Cubic LiMgNdHg from first principles

LiMgNdHg was built from NaMgNdHg (F-43m; itself made from NaLaHg2 by substitution) by replacing Na by Li.

VASP relaxed the cell in PBEsol, with PBE PAW potentials (Li_sv, Mg, Nd, Hg), a 520 eV cutoff, Gaussian smearing of 0.1 eV. A copy was also relaxed with the machine-learned potential PET-OMat-S and MS2 (VASP).

Computing times, on virtual CPUs of a shared server
Method | k-points | One run
PBEsol (VASP) | 9×9×9 | 73 s on 2 CPUs
MS2 (VASP) | 9×9×9 | 2.4 min on 4 CPUs
PET-OMat-S | n/a | under 1 s on 1 CPU
One run is the wall time to compute the 4-atom cell from scratch, at fixed geometry with those k-points, plus any analysis of its bands, orbitals and charges, which differs between methods.

The density of states is a broadened average over interpolated bands, and can be 20% or more from the value at the Fermi level itself. PBEsol: Without U the 4f levels lie too near the Fermi level. MS2: Without U the 4f levels lie too near the Fermi level. The Fermi velocity is from interpolated bands, which at times puts it 10 to 20% too low. Bulk LiMgNdHg was computed with parallel spins. At its relaxed geometry under PBEsol, the lower of two antiparallel starts ends about 65 meV per magnetic atom lower, so the moment, gap and stability given are not the ground state's.

The crystal is cubic, F-43m (No. 216), with a = 7.211 Å. Its sites are Li 4a (0, 0, 0); Mg 4c (1/4, 1/4, 1/4); Nd 4b (0, 0, 1/2); Hg 4d (1/4, 1/4, 3/4).

At 0 K, PET-OMat-S finds no imaginary vibration in a supercell of 32 atoms.

Property | PBEsol | PET-OMat-S | MS2
Formation energy (eV/atom) | −0.225 | −0.250 | −0.168
Spin moment per atom (μB) | 0.97 | n/a | 1.04
Volume per atom (Å³) | 23.43 | 24.26 | 24.14
Bulk modulus (GPa) | n/a | 39 | n/a
Density of states at E_F (states/eV per atom) | 2.38 | n/a | 2.09
Mean Fermi velocity (10⁵ m/s) | 1.1 | n/a | 1.3

It has no band gap in PBEsol, and the states at the Fermi level are mainly Nd f.